La2Au3GaAl4 (P-4m2)

The starting structure is a calculated one from the Alexandria database (agm004533185).

We optimised the atoms and lattice with plane-wave PBEsol in our DFT code, keeping the symmetry. For comparison we relaxed it with the machine-learned potential PET-MAD-S 1.6, the hybrid HSEsol (our DFT code) and the hybrid HSE06 (our DFT code).

Computing times, on virtual CPUs of a shared AMD EPYC server
Method | k-points | One run
PBEsol (our DFT code) | 7×7×3 | 58 s on 1 CPU
r2SCAN (our DFT code) | 7×7×3 | 37 s on 1 CPU
mBEEF (VASP) | 7×7×3 | not given
HSEsol (our DFT code) | 7×7×3 | 94 s on 4 CPUs
HSE06 (our DFT code) | 7×7×3 | 88 s on 4 CPUs
PET-MAD-S 1.6 | n/a | under 1 s on 1 CPU
One run is the wall time to compute the 10-atom cell from scratch, at fixed geometry with those k-points, plus any analysis of its bands, orbitals and charges, which differs between methods.

PBEsol: This metal's shear constants change too much with the k-mesh or smearing to give. HSEsol tends to make a metal's bands too wide and its moments too large, so a GGA is often nearer to measurement. HSE06 tends to make a metal's bands too wide and its moments too large, so a GGA is often nearer to measurement. HSEsol is HSE06's screened hybrid on PBEsol in place of PBE. The density of states is a broadened average over interpolated bands, and can be 20% or more from the value at the Fermi level itself.

Method | Formation energy (eV/atom) | Bulk modulus (GPa) | Density of states within 0.4 eV of E_F (states/eV per atom)
PBEsol | −0.755 | 100 | 0.44
PET-MAD-S 1.6 | −0.808 | 94 | n/a
HSEsol | n/a | n/a | 0.34
HSE06 | −0.804 | n/a | 0.35

At 0 K, PBEsol finds no imaginary vibration at the zone centre.

Tetragonal, P-4m2 (No. 115), with a = 4.391 Å, c = 10.483 Å
Al 1c (1/2, 1/2, 1/2), 1d (0, 0, 1/2), 2g (1/2, 0, 0.1346)
Ga 1b (1/2, 1/2, 0)
La 2g (0, 1/2, 0.2479)
Au 1a (0, 0, 0), 2g (1/2, 0, 0.3723)